Relaxed structures: NiPS3

In NiPS3, every Ni atom was replaced by Fe or Co. Each began in the structure of NiPS3, and the atoms and the lattice relaxed within its symmetry.

CoPS3 (C2), spin-polarized, not the ground state, relaxed in rVV10 (VASP) (doubtful):
{"group": "C2", "cell": {"a": 5.84, "b": 10.115, "c": 6.401, "beta": 108.0}, "sites": [["Co", "2a", 0, 0.3329, 0], ["Co", "2a", 0, 0.667, 0], ["P", "4c", 0.0635, 0, 0.1825], ["S", "4c", 0.2224, 0.5014, 0.2338], ["S", "4c", 0.2389, 0.678, 0.7663], ["S", "4c", 0.2423, 0.3207, 0.7672]]}
